Relaxed structures: TaSnS4

Sheets with different numbers of (100) layers were taken from layered TaSnS4, stacked as in the bulk. Indices refer to the conventional cell of the ordered crystal (C2/m). On the hexagonal axes of the simpler crystal in which Sn and Ta aren't told apart, (100) is of the type {0001}. Each sheet stands free in vacuum, and its atoms and in-plane lattice relaxed.

TaSnS4 (C2/m), relaxed in rev-vdW-DF2 (CP2K):
{"group": "C2/m", "cell": {"a": 23.428, "b": 3.575, "c": 6.584, "beta": 105.53}, "sites": [["S", "4i", 0.0604, 0, 0.3633], ["S", "4i", 0.0628, 0.5, 0.9207], ["S", "4i", 0.1892, 0.5, 0.3401], ["S", "4i", 0.1894, 0, 0.8863], ["Sn", "4i", 0.1234, 0.5, 0.6253], ["Ta", "4i", 0.127, 0, 0.1283]]}

A sheet of TaSnS4 (C2/m), 1 layer, relaxed in rVV10 (our DFT code):
6
Lattice="6.5954 0 0 0 3.6082 0 0 0 15.8977" pbc="T T F"
S 2.006 0 6.484
S 5.688 1.804 6.555
Sn 3.345 1.804 7.813
Ta 0.017 0 8.089
S 4.599 0 9.388
S 1.103 1.804 9.414

A sheet of TaSnS4 (C2/m), 1 layer, relaxed in rev-vdW-DF2 (CP2K):
6
Lattice="6.5516 0 0 0 3.573 0 0 0 15.8977" pbc="T T F"
S 1.975 0 6.48
S 5.663 1.787 6.556
Sn 3.325 1.787 7.823
Ta 0.023 0 8.077
S 4.584 0 9.396
S 1.078 1.787 9.412

A sheet of TaSnS4 (C2/m), 2 layers, relaxed in rVV10 (our DFT code):
12
Lattice="6.6022 0 0 0 3.6079 0 0 0 21.5947" pbc="T T F"
S 2.017 0 6.47
S 5.691 1.804 6.526
Sn 3.355 1.804 7.806
Ta 0.023 0 8.051
S 4.614 0 9.371
S 1.092 1.804 9.389
S 2.341 0 12.205
S 5.42 1.804 12.224
Ta 3.41 1.804 13.543
Sn 0.078 0 13.788
S 4.344 0 15.069
S 1.416 1.804 15.125

A sheet of TaSnS4 (C2/m), 2 layers, relaxed in rev-vdW-DF2 (CP2K):
12
Lattice="6.5633 0 0 0 3.5738 0 0 0 21.5947" pbc="T T F"
S 1.984 0 6.5
S 5.657 1.787 6.555
Sn 3.328 1.787 7.867
Ta 0.024 0 8.055
S 4.604 0 9.412
S 1.055 1.787 9.417
S 2.357 0 12.178
S 5.372 1.787 12.182
Ta 3.388 1.787 13.54
Sn 0.084 0 13.728
S 4.319 0 15.04
S 1.428 1.787 15.095

A sheet of TaSnS4 (C2/m), 3 layers, relaxed in rVV10 (our DFT code):
18
Lattice="6.606 0 0 0 3.608 0 0 0 27.2961" pbc="T T F"
S 2.009 0 6.465
S 5.692 1.804 6.523
Sn 3.352 1.804 7.793
Ta 0.015 0 8.056
S 4.608 0 9.364
S 1.088 1.804 9.387
S 2.368 0 12.2
S 5.393 1.804 12.195
Ta 3.39 1.804 13.609
Sn 0.08 0 13.674
S 4.379 0 15.061
S 1.39 1.804 15.093
S 2.441 0 17.935
S 5.524 1.804 17.94
Ta 3.517 1.804 19.261
Sn 0.18 0 19.509
S 4.451 0 20.791
S 1.516 1.804 20.845

A sheet of TaSnS4 (C2/m), 3 layers, relaxed in rev-vdW-DF2 (CP2K):
18
Lattice="6.5688 0 0 0 3.5733 0 0 0 27.2961" pbc="T T F"
S 1.976 0 6.519
S 5.66 1.787 6.577
Sn 3.327 1.787 7.877
Ta 0.017 0 8.084
S 4.598 0 9.429
S 1.053 1.787 9.439
S 2.374 0 12.2
S 5.348 1.787 12.188
Ta 3.371 1.787 13.614
Sn 0.083 0 13.671
S 4.341 0 15.059
S 1.405 1.787 15.103
S 2.46 0 17.886
S 5.468 1.787 17.87
Ta 3.491 1.787 19.245
Sn 0.181 0 19.412
S 4.428 0 20.741
S 1.522 1.787 20.788

A sheet of TaSnS4 (C2/m), 5 layers, relaxed in rVV10 (our DFT code):
30
Lattice="6.6109 0 0 0 3.6082 0 0 0 38.6945" pbc="T T F"
S 2 0 6.465
S 5.685 1.804 6.523
Sn 3.343 1.804 7.794
Ta 0.004 0 8.055
S 4.6 0 9.362
S 1.077 1.804 9.385
S 2.36 0 12.195
S 5.388 1.804 12.193
Ta 3.381 1.804 13.611
Sn 0.074 0 13.665
S 4.372 0 15.053
S 1.382 1.804 15.092
S 2.495 0 17.938
S 5.469 1.804 17.891
Sn 0.175 0 19.291
Ta 3.47 1.804 19.404
S 4.507 0 20.797
S 1.461 1.804 20.79
S 2.246 0 23.602
S 5.81 1.804 23.597
Ta 0.239 0 24.979
Sn 3.529 1.804 25.11
S 4.85 0 26.499
S 1.211 1.804 26.457
S 2.367 0 29.341
S 5.895 1.804 29.338
Ta 0.36 0 30.663
Sn 3.63 1.804 30.912
S 4.968 0 32.246
S 1.295 1.804 32.193

A sheet of TaSnS4 (C2/m), 5 layers, relaxed in rev-vdW-DF2 (CP2K):
30
Lattice="6.5738 0 0 0 3.5738 0 0 0 38.6945" pbc="T T F"
S 1.97 0 6.562
S 5.66 1.787 6.62
Sn 3.324 1.787 7.915
Ta 0.011 0 8.129
S 4.597 0 9.471
S 1.048 1.787 9.481
S 2.369 0 12.24
S 5.344 1.787 12.229
Sn 0.079 0 13.707
Ta 3.366 1.787 13.659
S 4.336 0 15.096
S 1.401 1.787 15.145
S 2.49 0 17.938
S 5.414 1.787 17.885
Sn 0.169 0 19.306
Ta 3.452 1.787 19.39
S 4.457 0 20.795
S 1.471 1.787 20.8
S 2.211 0 23.549
S 5.8 1.787 23.555
Ta 0.231 0 24.957
Sn 3.511 1.787 25.045
S 1.193 1.787 26.414
S 4.841 0 26.462
S 2.324 0 29.227
S 5.89 1.787 29.246
Ta 0.347 0 30.605
Sn 3.609 1.787 30.769
S 4.952 0 32.144
S 1.286 1.787 32.099
